Relaxed structures: CaZnIn

Films of CaZnIn with (10-10) faces were cut to different thicknesses. Each has the bulk's composition, and bare surfaces. Indices refer to the conventional cell of the ordered crystal (P-62m). The in-plane lattice was held at the bulk's, and all atoms relaxed.

CaZnIn (P-62m), relaxed in PBEsol:
{"group": "P-62m", "cell": {"a": 7.251, "c": 4.584}, "sites": [["Ca", "3f", 0, 0.5659, 0], ["In", "1a", 0, 0, 0], ["In", "2d", "1/3", "2/3", 0.5], ["Zn", "3g", 0, 0.2335, 0.5]]}

CaZnIn (P-62m), relaxed in r2SCAN+rVV10:
{"group": "P-62m", "cell": {"a": 7.296, "c": 4.591}, "sites": [["Ca", "3f", 0, 0.5662, 0], ["In", "1a", 0, 0, 0], ["In", "2d", "1/3", "2/3", 0.5], ["Zn", "3g", 0, 0.2335, 0.5]]}

The (10-10) surface of CaZnIn (P-62m), 6.3 Å film, relaxed in r2SCAN:
9
Lattice="7.3346 0 0 0 4.6187 0 0 0 18.4508" pbc="T T F"
Ca 2.235 0 6.497
In 7.22 2.309 6.965
Zn 4.587 2.309 7.865
In 3.568 0 9.225
Ca 6.753 0 9.225
Zn 1.935 2.309 9.225
Zn 4.587 2.309 10.586
In 7.22 2.309 11.485
Ca 2.235 0 11.954

The (10-10) surface of CaZnIn (P-62m), 6.3 Å film, relaxed in PBEsol:
9
Lattice="7.2498 0 0 0 4.5855 0 0 0 18.4508" pbc="T T F"
Ca 2.215 0 6.532
In 7.144 2.293 7.007
Zn 4.519 2.293 7.863
In 3.537 0 9.225
Ca 6.69 0 9.225
Zn 1.892 2.293 9.225
Zn 4.519 2.293 10.587
In 7.144 2.293 11.444
Ca 2.215 0 11.919

The (10-10) surface of CaZnIn (P-62m), 6.3 Å film, relaxed in r2SCAN+rVV10:
9
Lattice="7.2931 0 0 0 4.5937 0 0 0 18.4508" pbc="T T F"
Ca 2.242 0 6.476
In 7.18 2.297 6.964
Zn 4.556 2.297 7.874
In 3.531 0 9.225
Ca 6.717 0 9.225
Zn 1.907 2.297 9.225
Zn 4.556 2.297 10.577
In 7.18 2.297 11.487
Ca 2.242 0 11.974

The (10-10) surface of CaZnIn (P-62m), 12.6 Å film, relaxed in r2SCAN:
18
Lattice="7.3346 0 0 0 4.6187 0 0 0 24.7307" pbc="T T F"
Ca 2.523 0 6.614
In 0.047 2.309 6.746
Zn 4.736 2.309 8.124
Ca 6.854 0 8.888
Zn 1.929 2.309 9.088
In 3.63 0 9.466
Zn 4.28 2.309 10.901
In 7.15 2.309 11.088
Ca 1.857 0 12.077
Ca 5.525 0 12.654
In 3.483 2.309 13.643
Zn 0.613 2.309 13.829
In 7.297 0 15.265
Zn 5.596 2.309 15.643
Ca 3.186 0 15.843
Zn 1.069 2.309 16.607
In 3.715 2.309 17.985
Ca 6.19 0 18.117

The (10-10) surface of CaZnIn (P-62m), 12.6 Å film, relaxed in PBEsol:
18
Lattice="7.2498 0 0 0 4.5855 0 0 0 24.7307" pbc="T T F"
Ca 2.571 0 6.679
In 0.102 2.293 6.786
Zn 4.723 2.293 8.193
Ca 6.809 0 8.874
Zn 1.904 2.293 9.135
In 3.61 0 9.523
Zn 4.123 2.293 10.969
In 6.993 2.293 11.049
Ca 1.789 0 12.07
Ca 5.414 0 12.66
In 3.368 2.293 13.681
Zn 0.498 2.293 13.762
In 7.235 0 15.208
Zn 5.529 2.293 15.596
Ca 3.184 0 15.856
Zn 1.098 2.293 16.537
In 3.727 2.293 17.945
Ca 6.196 0 18.051

The (10-10) surface of CaZnIn (P-62m), 12.6 Å film, relaxed in r2SCAN+rVV10:
18
Lattice="7.2931 0 0 0 4.5937 0 0 0 24.7307" pbc="T T F"
Ca 2.528 0 6.616
In 0.044 2.297 6.761
Zn 4.71 2.297 8.149
Ca 6.822 0 8.899
Zn 1.915 2.297 9.104
In 3.606 0 9.476
Zn 4.245 2.297 10.912
In 7.104 2.297 11.089
Ca 1.844 0 12.076
Ca 5.491 0 12.655
In 3.458 2.297 13.641
Zn 0.598 2.297 13.819
In 7.252 0 15.255
Zn 5.562 2.297 15.626
Ca 3.176 0 15.832
Zn 1.064 2.297 16.582
In 3.691 2.297 17.97
Ca 6.174 0 18.114

The (10-10) surface of CaZnIn (P-62m), 18.8 Å film, relaxed in r2SCAN:
27
Lattice="7.3346 0 0 0 4.6187 0 0 0 31.0106" pbc="T T F"
Ca 2.526 0 6.515
In 0.117 2.309 6.676
Zn 4.866 2.309 8.098
Ca 6.927 0 8.846
Zn 1.975 2.309 9.036
In 3.705 0 9.336
Zn 4.364 2.309 10.788
In 7.184 2.309 11.055
Ca 1.913 0 11.944
Ca 5.638 0 12.687
In 3.552 2.309 13.412
Zn 0.706 2.309 13.99
Ca 3.058 0 15.505
In 7.18 0 15.505
Zn 5.499 2.309 15.505
Zn 0.706 2.309 17.021
In 3.552 2.309 17.599
Ca 5.638 0 18.323
Ca 1.913 0 19.067
In 7.184 2.309 19.956
Zn 4.364 2.309 20.222
In 3.705 0 21.675
Zn 1.975 2.309 21.975
Ca 6.927 0 22.165
Zn 4.866 2.309 22.913
In 0.117 2.309 24.334
Ca 2.526 0 24.496

The (10-10) surface of CaZnIn (P-62m), 18.8 Å film, relaxed in PBEsol:
27
Lattice="7.2498 0 0 0 4.5855 0 0 0 31.0106" pbc="T T F"
Ca 2.546 0 6.621
In 0.141 2.293 6.771
Zn 4.821 2.293 8.165
Ca 6.871 0 8.907
Zn 1.957 2.293 9.12
In 3.68 0 9.426
Zn 4.294 2.293 10.852
In 7.09 2.293 11.097
Ca 1.876 0 11.985
Ca 5.561 0 12.716
In 3.49 2.293 13.448
Zn 0.666 2.293 13.993
Ca 3.003 0 15.505
In 7.081 0 15.505
Zn 5.427 2.293 15.505
Zn 0.666 2.293 17.018
In 3.49 2.293 17.562
Ca 5.561 0 18.294
Ca 1.876 0 19.026
In 7.09 2.293 19.914
Zn 4.294 2.293 20.159
In 3.68 0 21.585
Zn 1.957 2.293 21.89
Ca 6.871 0 22.103
Zn 4.821 2.293 22.846
In 0.141 2.293 24.24
Ca 2.546 0 24.39

The (10-10) surface of CaZnIn (P-62m), 18.8 Å film, relaxed in r2SCAN+rVV10:
27
Lattice="7.2931 0 0 0 4.5937 0 0 0 31.0106" pbc="T T F"
Ca 2.537 0 6.542
In 0.116 2.297 6.718
Zn 4.825 2.297 8.126
Ca 6.887 0 8.88
Zn 1.964 2.297 9.081
In 3.678 0 9.372
Zn 4.34 2.297 10.813
In 7.143 2.297 11.081
Ca 1.899 0 11.967
Ca 5.608 0 12.705
In 3.532 2.297 13.425
Zn 0.698 2.297 13.997
Ca 3.039 0 15.505
In 7.141 0 15.505
Zn 5.471 2.297 15.505
Zn 0.698 2.297 17.014
In 3.532 2.297 17.586
Ca 5.608 0 18.305
Ca 1.899 0 19.043
In 7.143 2.297 19.93
Zn 4.34 2.297 20.198
In 3.678 0 21.638
Zn 1.964 2.297 21.93
Ca 6.887 0 22.131
Zn 4.825 2.297 22.885
In 0.116 2.297 24.293
Ca 2.537 0 24.469
